Relaxed structures: VFeF6

In VFeF6, every Fe atom was replaced by Mn or Ru. Each began in the structure of VFeF6, and the atoms and the lattice relaxed within its symmetry.

VMnF6 (R-3), spin-polarized, not the ground state, relaxed in r2SCAN:
{"group": "R-3", "cell": {"a": 5.145, "c": 13.744}, "sites": [["F", "18f", 0.0227, 0.626, 0.2449], ["Mn", "3a", 0, 0, 0], ["V", "3b", 0, 0, 0.5]]}

VMnF6 (R-3), spin-polarized, not the ground state, relaxed in PBEsol:
{"group": "R-3", "cell": {"a": 5.321, "c": 13.536}, "sites": [["F", "18f", 0.0199, 0.4277, 0.2454], ["Mn", "3a", 0, 0, 0], ["V", "3b", 0, 0, 0.5]]}

VMnF6 (R-3), spin-polarized, not the ground state, relaxed in r2SCAN+rVV10:
{"group": "R-3", "cell": {"a": 4.978, "c": 13.789}, "sites": [["F", "18f", 0.0188, 0.7082, 0.5783], ["Mn", "3a", 0, 0, 0], ["V", "3b", 0, 0, 0.5]]}

VRuF6 (R-3), spin-polarized, relaxed in PBEsol:
{"group": "R-3", "cell": {"a": 5.02, "c": 13.539}, "sites": [["F", "18f", 0.0094, 0.3766, 0.2481], ["Ru", "3a", 0, 0, 0], ["V", "3b", 0, 0, 0.5]]}

VRuF6 (R-3), spin-polarized, relaxed in r2SCAN+rVV10:
{"group": "R-3", "cell": {"a": 4.908, "c": 13.614}, "sites": [["F", "18f", 0.0072, 0.6543, 0.2487], ["Ru", "3a", 0, 0, 0], ["V", "3b", 0, 0, 0.5]]}

VRuF6 (R-3), spin-polarized, relaxed in HSE06:
{"group": "R-3", "cell": {"a": 5.147, "c": 13.536}, "sites": [["F", "18f", 0.0054, 0.6218, 0.2491], ["Ru", "3a", 0, 0, 0], ["V", "3b", 0, 0, 0.5]]}
